Relaxed structures: NiSn

In NiSn, every Sn atom was replaced by Al, Si, Ge or Sb. Each began in the structure of NiSn, and the atoms and the lattice relaxed within its symmetry.

NiSn (P63/mmc), relaxed in optB88-vdW (VASP):
{"group": "P6_3/mmc", "cell": {"a": 3.984, "c": 5.105}, "sites": [["Ni", "2a", 0, 0, 0], ["Sn", "2c", "1/3", "2/3", 0.25]]}

NiSn (P63/mmc), relaxed in BEEF-vdW (VASP):
{"group": "P6_3/mmc", "cell": {"a": 4.013, "c": 5.138}, "sites": [["Ni", "2a", 0, 0, 0], ["Sn", "2c", "1/3", "2/3", 0.25]]}

NiSn (P63/mmc), relaxed in MS2 (VASP):
{"group": "P6_3/mmc", "cell": {"a": 3.922, "c": 4.99}, "sites": [["Ni", "2a", 0, 0, 0], ["Sn", "2c", "1/3", "2/3", 0.25]]}

NiAl (P63/mmc), unstable to distortion according to a learned potential, relaxed in r2SCAN (our DFT code):
{"group": "P6_3/mmc", "cell": {"a": 3.575, "c": 4.99}, "sites": [["Al", "2c", "1/3", "2/3", 0.25], ["Ni", "2a", 0, 0, 0]]}

NiAl (P63/mmc), unstable to distortion according to a learned potential, relaxed in PBEsol (our DFT code):
{"group": "P6_3/mmc", "cell": {"a": 3.578, "c": 4.96}, "sites": [["Al", "2c", "1/3", "2/3", 0.25], ["Ni", "2a", 0, 0, 0]]}

NiAl (P63/mmc), unstable to distortion according to a learned potential, relaxed in BEEF-vdW (VASP):
{"group": "P6_3/mmc", "cell": {"a": 3.61, "c": 5.082}, "sites": [["Al", "2c", "1/3", "2/3", 0.25], ["Ni", "2a", 0, 0, 0]]}

NiAl (P63/mmc), unstable to distortion according to a learned potential, relaxed in MS2 (VASP):
{"group": "P6_3/mmc", "cell": {"a": 3.561, "c": 4.978}, "sites": [["Al", "2c", "1/3", "2/3", 0.25], ["Ni", "2a", 0, 0, 0]]}

NiAl (P63/mmc), unstable to distortion according to a learned potential, relaxed in HSE06 (our DFT code):
{"group": "P6_3/mmc", "cell": {"a": 3.518, "c": 5.116}, "sites": [["Al", "2c", "1/3", "2/3", 0.25], ["Ni", "2a", 0, 0, 0]]}

NiAl (P63/mmc), unstable to distortion according to a learned potential, relaxed in LDA (SIESTA):
{"group": "P6_3/mmc", "cell": {"a": 3.556, "c": 4.89}, "sites": [["Al", "2c", "1/3", "2/3", 0.25], ["Ni", "2a", 0, 0, 0]]}

NiSi (P63/mmc), unstable to distortion according to a learned potential, relaxed in r2SCAN (our DFT code):
{"group": "P6_3/mmc", "cell": {"a": 3.485, "c": 4.766}, "sites": [["Ni", "2a", 0, 0, 0], ["Si", "2c", "1/3", "2/3", 0.25]]}

NiSi (P63/mmc), unstable to distortion according to a learned potential, relaxed in BEEF-vdW (VASP):
{"group": "P6_3/mmc", "cell": {"a": 3.51, "c": 4.853}, "sites": [["Ni", "2a", 0, 0, 0], ["Si", "2c", "1/3", "2/3", 0.25]]}

NiSi (P63/mmc), unstable to distortion according to a learned potential, relaxed in MS2 (VASP):
{"group": "P6_3/mmc", "cell": {"a": 3.477, "c": 4.74}, "sites": [["Ni", "2a", 0, 0, 0], ["Si", "2c", "1/3", "2/3", 0.25]]}

NiSi (P63/mmc), unstable to distortion according to a learned potential, relaxed in HSE06 (our DFT code):
{"group": "P6_3/mmc", "cell": {"a": 3.464, "c": 4.789}, "sites": [["Ni", "2a", 0, 0, 0], ["Si", "2c", "1/3", "2/3", 0.25]]}

NiSi (P63/mmc), unstable to distortion according to a learned potential, relaxed in LDA (SIESTA):
{"group": "P6_3/mmc", "cell": {"a": 3.458, "c": 4.72}, "sites": [["Ni", "2a", 0, 0, 0], ["Si", "2c", "1/3", "2/3", 0.25]]}

NiGe (P63/mmc), unstable to distortion according to a learned potential, relaxed in BEEF-vdW (VASP):
{"group": "P6_3/mmc", "cell": {"a": 3.66, "c": 4.985}, "sites": [["Ge", "2c", "1/3", "2/3", 0.25], ["Ni", "2a", 0, 0, 0]]}

NiGe (P63/mmc), unstable to distortion according to a learned potential, relaxed in LDA (SIESTA):
{"group": "P6_3/mmc", "cell": {"a": 3.579, "c": 4.835}, "sites": [["Ge", "2c", "1/3", "2/3", 0.25], ["Ni", "2a", 0, 0, 0]]}

NiSb (P63/mmc), relaxed in BEEF-vdW (VASP):
{"group": "P6_3/mmc", "cell": {"a": 3.986, "c": 5.198}, "sites": [["Ni", "2a", 0, 0, 0], ["Sb", "2c", "1/3", "2/3", 0.25]]}

NiSb (P63/mmc), relaxed in MS2 (VASP):
{"group": "P6_3/mmc", "cell": {"a": 3.893, "c": 5.072}, "sites": [["Ni", "2a", 0, 0, 0], ["Sb", "2c", "1/3", "2/3", 0.25]]}

NiSb (P63/mmc), relaxed in HSE06 (our DFT code):
{"group": "P6_3/mmc", "cell": {"a": 3.893, "c": 5.15}, "sites": [["Ni", "2a", 0, 0, 0], ["Sb", "2c", "1/3", "2/3", 0.25]]}

NiGe (P63/mmc), held on the lattice of NiSn, spin-polarized, relaxed in r2SCAN (our DFT code):
{"group": "P6_3/mmc", "cell": {"a": 3.946, "c": 5.043}, "sites": [["Ge", "2c", "1/3", "2/3", 0.25], ["Ni", "2a", 0, 0, 0]]}

NiGe (P63/mmc), held on the lattice of NiSn, spin-polarized, relaxed in PBEsol (our DFT code):
{"group": "P6_3/mmc", "cell": {"a": 3.929, "c": 5.014}, "sites": [["Ge", "2c", "1/3", "2/3", 0.25], ["Ni", "2a", 0, 0, 0]]}

NiGe (P63/mmc), held on the lattice of NiSn, spin-polarized, relaxed in BEEF-vdW (VASP):
{"group": "P6_3/mmc", "cell": {"a": 4.013, "c": 5.138}, "sites": [["Ge", "2c", "1/3", "2/3", 0.25], ["Ni", "2a", 0, 0, 0]]}

NiGe (P63/mmc), held on the lattice of NiSn, spin-polarized, relaxed in MS2 (VASP):
{"group": "P6_3/mmc", "cell": {"a": 3.922, "c": 4.99}, "sites": [["Ge", "2c", "1/3", "2/3", 0.25], ["Ni", "2a", 0, 0, 0]]}

NiGe (P63/mmc), held on the lattice of NiSn, spin-polarized, relaxed in LDA (SIESTA):
{"group": "P6_3/mmc", "cell": {"a": 3.916, "c": 4.948}, "sites": [["Ge", "2c", "1/3", "2/3", 0.25], ["Ni", "2a", 0, 0, 0]]}
